Relaxed structures: PtGe

Films of PtGe with (001) faces were cut to different thicknesses. Each has the bulk's composition, and bare surfaces. The in-plane lattice was held at the bulk's, and all atoms relaxed.

The (001) surface of PtGe (Pnma), 6.2 Å film, relaxed in PBE (GPAW):
8
Lattice="5.8291 0 0 0 3.7458 0 0 0 18.076" pbc="T T F"
Ge 4.37 2.809 6.43
Pt 3.002 0.936 7.629
Pt 5.74 0.936 7.629
Ge 1.457 2.809 8.247
Ge 4.372 0.936 9.829
Pt 0.089 2.809 10.447
Pt 2.827 2.809 10.447
Ge 1.459 0.936 11.646

The (001) surface of PtGe (Pnma), 9.2 Å film, relaxed in PBE (GPAW):
12
Lattice="5.8291 0 0 0 3.7458 0 0 0 21.1584" pbc="T T F"
Ge 4.666 2.809 6.367
Pt 2.998 0.936 7.385
Pt 5.787 0.936 7.7
Ge 1.669 2.809 8.302
Ge 4.124 0.936 9.623
Pt 0.063 2.809 10.228
Pt 2.978 2.809 10.93
Ge 1.21 0.936 11.535
Ge 4.583 2.809 12.857
Pt 2.872 0.936 13.458
Pt 0.083 0.936 13.774
Ge 1.752 2.809 14.792

The (001) surface of PtGe (Pnma), 12.3 Å film, relaxed in PBE (GPAW):
16
Lattice="5.8291 0 0 0 3.7458 0 0 0 24.2409" pbc="T T F"
Ge 4.645 2.809 6.404
Pt 2.948 0.936 7.355
Pt 5.749 0.936 7.752
Ge 1.665 2.809 8.335
Ge 4.041 0.936 9.615
Pt 0.004 2.809 10.232
Pt 2.918 2.809 10.916
Ge 1.116 0.936 11.565
Ge 4.713 2.809 12.676
Pt 2.912 0.936 13.325
Pt 5.825 0.936 14.009
Ge 1.788 2.809 14.626
Ge 4.164 0.936 15.906
Pt 0.08 2.809 16.489
Pt 2.882 2.809 16.886
Ge 1.184 0.936 17.837
